Relaxed structures: K2Te3

In K2Te3, one K atom in 16 was replaced by Sr, Ba or Ra. All runs used one cell of 40 atoms, in which the atoms and the lattice relaxed.

K2Te3 (Pnma), relaxed in r2SCAN:
{"group": "Pnma", "cell": {"a": 16.279, "b": 10.165, "c": 4.696}, "sites": [["K", "8d", 0.1225, 0.0291, 0.2159], ["Te", "4c", 0.0164, 0.25, 0.6752], ["Te", "4c", 0.1221, 0.75, 0.6874], ["Te", "4c", 0.2425, 0.25, 0.813]]}

K2Te3 (Pnma), relaxed in r2SCAN+D3(BJ):
{"group": "Pnma", "cell": {"a": 16.191, "b": 10.038, "c": 4.585}, "sites": [["K", "8d", 0.1228, 0.0299, 0.2186], ["Te", "4c", 0.016, 0.25, 0.6812], ["Te", "4c", 0.1226, 0.75, 0.6935], ["Te", "4c", 0.2416, 0.25, 0.8072]]}

Sr substituting for K in K2Te3 (Pnma), 1 in 16, relaxed in r2SCAN:
40
Lattice="0.0197 -0.0133 -9.4699 -0.0038 -10.0394 -0.016 -16.2621 -0.006 0.0378" pbc="T T T"
K -1.892 -9.902 -8.613
K -1.874 -5.241 -8.608
Te -6.163 -7.505 -8.543
Te -7.688 -2.595 -8.436
Te -12.421 -2.532 -8.43
K -10.114 -9.8 -8.058
K -10.197 -5.337 -8.08
Te -14.277 -7.564 -7.981
Te -4.371 -2.645 -7.884
Te -15.812 -2.55 -7.905
Te -0.304 -7.563 -6.371
Te -1.917 -2.55 -6.31
Te -12.096 -7.579 -6.191
Sr -6.15 -4.718 -6.02
K -6.092 -0.225 -6.031
K -14.243 -4.756 -5.739
K -14.276 -0.317 -5.735
Te -4.009 -7.341 -5.563
Te -10.172 -2.545 -5.624
Te -8.4 -7.352 -5.486
Te -7.768 -2.593 -4.021
K -1.944 -9.777 -3.888
K -1.813 -5.267 -3.846
Te -12.381 -2.516 -3.84
Te -6.166 -7.419 -3.743
Te -4.302 -2.522 -3.437
K -10.116 -9.839 -3.323
Te -14.29 -7.555 -3.24
K -10.151 -5.208 -3.22
Te -15.906 -2.496 -3.216
Te -2.026 -2.533 -1.709
Te -0.285 -7.556 -1.591
Te -12.09 -7.56 -1.482
K -6.091 -4.658 -1.283
K -6.121 -0.383 -1.265
K -14.249 -4.723 -1.006
K -14.244 -0.327 -0.989
Te -8.415 -7.537 -0.795
Te -3.988 -7.544 -0.829
Te -10.104 -2.546 -0.631

Sr substituting for K in K2Te3 (Pnma), 1 in 16, relaxed in PBEsol:
40
Lattice="0.018 -0.0108 -9.0037 -0.0002 -10.0504 -0.0125 -16.0251 -0.0004 0.0337" pbc="T T T"
K -1.894 -9.895 -8.103
K -1.881 -5.254 -8.098
Te -6.039 -7.497 -8.001
Te -7.667 -2.587 -7.989
Te -12.252 -2.527 -8.035
K -10.059 -5.334 -7.764
K -9.996 -9.802 -7.746
Te -14.04 -7.562 -7.714
Te -4.326 -2.627 -7.464
Te -15.615 -2.54 -7.531
Te -0.269 -7.572 -6.003
Te -11.862 -7.577 -5.868
Te -1.913 -2.55 -5.872
Sr -6.026 -4.746 -5.651
K -5.999 -0.204 -5.669
K -14.019 -4.782 -5.526
K -14.044 -0.279 -5.524
Te -10.04 -2.545 -5.409
Te -8.244 -7.349 -5.261
Te -3.874 -7.345 -5.314
Te -7.63 -2.589 -3.794
K -1.951 -9.78 -3.587
Te -12.307 -2.513 -3.642
K -1.82 -5.283 -3.54
Te -6.034 -7.43 -3.435
K -10.001 -9.834 -3.25
Te -4.265 -2.55 -3.281
Te -14.058 -7.556 -3.206
K -10.053 -5.226 -3.171
Te -15.688 -2.494 -3.122
Te -2 -2.54 -1.502
Te -11.87 -7.56 -1.388
Te -0.24 -7.565 -1.444
K -5.995 -4.658 -1.157
K -6.019 -0.391 -1.157
K -14.031 -4.718 -1.032
K -14.025 -0.324 -1.018
Te -3.875 -7.552 -0.814
Te -8.25 -7.545 -0.81
Te -9.974 -2.545 -0.76

Sr substituting for K in K2Te3 (Pnma), 1 in 16, relaxed in r2SCAN+D3(BJ):
40
Lattice="0.0167 -0.0093 -9.2659 -0.0028 -9.9226 -0.0115 -16.1584 -0.0044 0.0321" pbc="T T T"
K -1.902 -9.763 -8.39
K -1.877 -5.189 -8.391
Te -6.112 -7.418 -8.344
Te -7.665 -2.554 -8.256
Te -12.353 -2.494 -8.243
K -10.055 -9.671 -7.906
K -10.139 -5.274 -7.933
Te -14.175 -7.468 -7.831
Te -15.72 -2.511 -7.756
Te -4.345 -2.596 -7.736
Te -0.296 -7.47 -6.202
Te -1.916 -2.516 -6.143
Te -11.996 -7.483 -6.033
Sr -6.107 -4.669 -5.888
K -6.057 -0.223 -5.895
K -14.154 -4.697 -5.624
K -14.181 -0.304 -5.623
Te -3.946 -7.27 -5.472
Te -10.116 -2.512 -5.519
Te -8.349 -7.28 -5.396
Te -7.719 -2.556 -3.909
K -1.945 -9.655 -3.768
K -1.821 -5.214 -3.726
Te -12.327 -2.482 -3.734
Te -6.113 -7.346 -3.646
Te -4.279 -2.496 -3.366
K -10.054 -9.711 -3.271
Te -14.191 -7.463 -3.198
K -10.099 -5.161 -3.181
Te -15.807 -2.464 -3.164
Te -2.009 -2.501 -1.622
Te -0.279 -7.468 -1.52
Te -11.994 -7.47 -1.423
K -6.056 -4.602 -1.254
K -6.083 -0.379 -1.241
K -14.159 -4.665 -0.994
K -14.155 -0.319 -0.979
Te -3.935 -7.452 -0.841
Te -8.352 -7.447 -0.809
Te -10.05 -2.511 -0.676

Ba substituting for K in K2Te3 (Pnma), 1 in 16, relaxed in r2SCAN:
40
Lattice="0.0374 -0.0005 -9.4974 0.0082 -10.1034 -0.0009 -16.2515 0.013 0.071" pbc="T T T"
K -1.862 -9.947 -8.631
Te -6.123 -7.557 -8.553
K -1.841 -5.248 -8.625
Te -7.683 -2.54 -8.507
Te -12.391 -2.523 -8.43
K -10.176 -5.332 -8.078
K -10.089 -9.838 -8.048
Te -14.245 -7.582 -7.965
Te -4.283 -2.544 -7.966
Te -15.809 -2.53 -7.87
Te -0.283 -7.602 -6.385
Te -1.908 -2.547 -6.312
Te -12.057 -7.594 -6.177
Ba -6.097 -4.72 -5.997
K -6.099 -0.219 -6.045
K -14.222 -4.779 -5.73
K -14.249 -0.273 -5.725
Te -10.146 -2.525 -5.58
Te -3.955 -7.496 -5.506
Te -8.392 -7.471 -5.438
K -1.901 -9.872 -3.851
Te -7.768 -2.506 -3.936
K -1.808 -5.31 -3.835
Te -12.4 -2.515 -3.836
Te -6.139 -7.516 -3.715
Te -4.318 -2.533 -3.416
K -10.126 -9.884 -3.288
Te -14.261 -7.581 -3.203
K -10.158 -5.226 -3.239
Te -15.858 -2.516 -3.222
Te -1.987 -2.564 -1.725
Te -0.264 -7.607 -1.585
Te -12.064 -7.581 -1.436
K -6.086 -4.684 -1.268
K -6.108 -0.342 -1.282
K -14.237 -4.734 -0.978
K -14.234 -0.318 -0.973
Te -8.4 -7.554 -0.759
Te -3.963 -7.567 -0.803
Te -10.126 -2.542 -0.627

Ba substituting for K in K2Te3 (Pnma), 1 in 16, relaxed in PBEsol:
40
Lattice="0.0295 -0.0034 -9.0368 0.005 -10.1052 -0.0039 -15.9904 0.0081 0.0551" pbc="T T T"
K -1.879 -9.921 -8.111
Te -6.009 -7.558 -8.055
K -1.854 -5.277 -8.106
Te -7.631 -2.552 -8.073
Te -12.213 -2.532 -8.046
K -9.961 -9.838 -7.757
K -10.03 -5.346 -7.776
Te -14.002 -7.586 -7.69
Te -4.245 -2.546 -7.562
Te -15.587 -2.532 -7.523
Te -0.278 -7.605 -6.006
Te -11.804 -7.598 -5.856
Te -1.904 -2.548 -5.88
Ba -5.997 -4.76 -5.671
K -5.992 -0.208 -5.705
K -13.986 -4.801 -5.519
K -14.005 -0.259 -5.515
Te -9.99 -2.537 -5.413
Te -3.811 -7.483 -5.297
Te -8.265 -7.47 -5.246
Te -12.254 -2.519 -3.652
Te -7.64 -2.515 -3.728
K -1.917 -9.859 -3.564
Te -6.015 -7.518 -3.466
K -1.823 -5.317 -3.54
K -9.983 -9.873 -3.231
Te -14.021 -7.586 -3.177
K -10.031 -5.258 -3.187
Te -4.252 -2.544 -3.243
Te -15.632 -2.521 -3.11
Te -0.248 -7.608 -1.45
Te -1.961 -2.564 -1.489
Te -11.83 -7.591 -1.362
K -5.989 -4.701 -1.171
K -6.003 -0.335 -1.181
K -14.003 -4.753 -0.995
K -14.001 -0.307 -0.989
Te -8.251 -7.562 -0.796
Te -3.842 -7.571 -0.808
Te -9.975 -2.552 -0.764

Ba substituting for K in K2Te3 (Pnma), 1 in 16, relaxed in r2SCAN+D3(BJ):
40
Lattice="0.0364 0.0012 -9.2965 0.0077 -9.9821 0.0009 -16.1501 0.012 0.0681" pbc="T T T"
K -1.863 -9.802 -8.418
Te -6.074 -7.474 -8.363
K -1.839 -5.202 -8.417
Te -7.654 -2.502 -8.329
Te -12.325 -2.49 -8.237
K -10.028 -9.707 -7.892
K -10.112 -5.273 -7.921
Te -14.149 -7.488 -7.812
Te -4.261 -2.502 -7.829
Te -15.711 -2.497 -7.729
Te -0.285 -7.508 -6.212
Te -1.905 -2.513 -6.156
Te -11.96 -7.499 -6.014
Ba -6.056 -4.668 -5.871
K -6.06 -0.225 -5.915
K -14.134 -4.716 -5.615
K -14.155 -0.271 -5.612
Te -10.09 -2.493 -5.484
Te -8.352 -7.393 -5.355
Te -3.896 -7.42 -5.425
Te -7.729 -2.471 -3.825
K -1.895 -9.742 -3.744
K -1.813 -5.254 -3.727
Te -12.335 -2.483 -3.727
Te -6.092 -7.443 -3.628
Te -4.284 -2.498 -3.34
K -10.065 -9.749 -3.228
Te -14.166 -7.488 -3.16
K -10.096 -5.18 -3.186
Te -15.769 -2.486 -3.164
Te -1.971 -2.53 -1.635
Te -0.264 -7.514 -1.524
Te -11.978 -7.489 -1.381
K -6.07 -0.338 -1.255
K -6.051 -4.632 -1.242
K -14.147 -4.678 -0.962
K -14.145 -0.31 -0.957
Te -8.35 -7.464 -0.773
Te -3.916 -7.478 -0.82
Te -10.076 -2.508 -0.663

Ra substituting for K in K2Te3 (Pnma), 1 in 16, relaxed in r2SCAN:
40
Lattice="0.0471 0.0112 -9.5263 0.0105 -10.1274 0.0131 -16.2652 0.0165 0.0896" pbc="T T T"
K -1.84 -9.939 -8.65
K -1.813 -5.247 -8.665
Te -6.12 -7.588 -8.584
Te -7.703 -2.514 -8.572
Te -12.379 -2.51 -8.446
K -10.194 -5.326 -8.079
K -10.082 -9.848 -8.022
Te -14.257 -7.582 -7.953
Te -4.206 -2.49 -8.019
Te -15.827 -2.517 -7.87
Te -0.281 -7.605 -6.388
Te -1.891 -2.538 -6.319
Te -12.067 -7.593 -6.166
K -6.111 -0.23 -6.071
Ra -6.086 -4.713 -6.019
K -14.236 -4.772 -5.723
K -14.251 -0.263 -5.723
Te -3.947 -7.57 -5.474
Te -10.14 -2.515 -5.545
Te -8.41 -7.526 -5.42
Te -7.766 -2.469 -3.891
K -1.874 -9.906 -3.835
K -1.804 -5.325 -3.833
Te -12.428 -2.513 -3.817
Te -6.148 -7.576 -3.698
Te -4.318 -2.538 -3.402
K -10.144 -9.895 -3.254
Te -14.271 -7.586 -3.179
K -10.173 -5.236 -3.237
Te -15.829 -2.525 -3.229
Te -1.954 -2.569 -1.739
Te -0.263 -7.62 -1.583
Te -12.079 -7.585 -1.406
K -6.103 -4.704 -1.281
K -6.111 -0.335 -1.299
K -14.255 -4.738 -0.955
K -14.249 -0.309 -0.959
Te -3.968 -7.581 -0.797
Te -8.422 -7.567 -0.737
Te -10.154 -2.535 -0.631

Ra substituting for K in K2Te3 (Pnma), 1 in 16, relaxed in PBEsol:
40
Lattice="0.0364 0.0052 -9.034 0.0055 -10.1329 0.0061 -16.0091 0.0089 0.0679" pbc="T T T"
K -1.874 -9.895 -8.071
Te -5.999 -7.592 -8.086
K -1.841 -5.312 -8.079
Te -12.218 -2.528 -8.066
Te -7.66 -2.539 -8.128
K -10.053 -5.356 -7.779
K -9.973 -9.845 -7.747
Te -14.013 -7.594 -7.636
Te -4.179 -2.504 -7.622
Te -15.633 -2.526 -7.529
Te -0.274 -7.614 -5.963
Te -1.904 -2.542 -5.872
Te -11.797 -7.606 -5.821
Ra -5.992 -4.759 -5.684
K -6.002 -0.214 -5.717
K -14.002 -4.798 -5.492
K -14.014 -0.256 -5.491
Te -9.993 -2.53 -5.401
Te -3.783 -7.548 -5.261
Te -8.29 -7.526 -5.226
Te -7.693 -2.489 -3.667
Te -12.233 -2.519 -3.614
K -1.909 -9.892 -3.528
Te -6.019 -7.578 -3.459
K -1.832 -5.331 -3.516
K -10.004 -9.867 -3.221
K -10.051 -5.297 -3.199
Te -4.23 -2.55 -3.178
Te -14.031 -7.599 -3.141
Te -15.645 -2.532 -3.064
Te -0.268 -7.626 -1.449
Te -1.937 -2.567 -1.436
Te -11.822 -7.604 -1.333
K -6.006 -4.747 -1.178
K -6.01 -0.306 -1.189
K -14.026 -4.793 -0.966
K -14.022 -0.274 -0.967
Te -8.285 -7.58 -0.793
Te -3.814 -7.589 -0.825
Te -10.011 -2.549 -0.806

Ra substituting for K in K2Te3 (Pnma), 1 in 16, relaxed in r2SCAN+D3(BJ):
40
Lattice="0.0442 0.0094 -9.3169 0.0084 -10.0126 0.011 -16.1596 0.0132 0.0831" pbc="T T T"
K -1.842 -9.804 -8.432
Te -6.07 -7.513 -8.389
K -1.818 -5.208 -8.444
Te -7.69 -2.484 -8.389
Te -12.313 -2.485 -8.255
K -10.029 -9.727 -7.877
K -10.127 -5.278 -7.925
Te -4.183 -2.453 -7.871
Te -14.157 -7.498 -7.797
Te -15.741 -2.49 -7.721
Te -0.284 -7.518 -6.213
Te -1.895 -2.506 -6.149
Te -11.958 -7.509 -6.003
Ra -6.048 -4.669 -5.888
K -6.068 -0.232 -5.93
K -14.141 -4.725 -5.612
K -14.154 -0.258 -5.611
Te -10.084 -2.489 -5.45
Te -3.881 -7.495 -5.39
Te -8.368 -7.457 -5.332
Te -7.729 -2.439 -3.78
K -1.874 -9.783 -3.721
K -1.811 -5.27 -3.72
Te -12.367 -2.488 -3.711
Te -6.096 -7.506 -3.611
Te -4.286 -2.504 -3.32
K -10.087 -9.77 -3.212
K -10.114 -5.199 -3.198
Te -15.739 -2.499 -3.173
Te -14.171 -7.502 -3.144
Te -1.939 -2.537 -1.642
Te -0.258 -7.532 -1.524
Te -11.984 -7.503 -1.358
K -6.068 -0.329 -1.264
K -6.063 -4.657 -1.249
K -14.155 -0.304 -0.95
K -14.159 -4.691 -0.947
Te -8.366 -7.484 -0.758
Te -3.913 -7.497 -0.817
Te -10.109 -2.507 -0.679
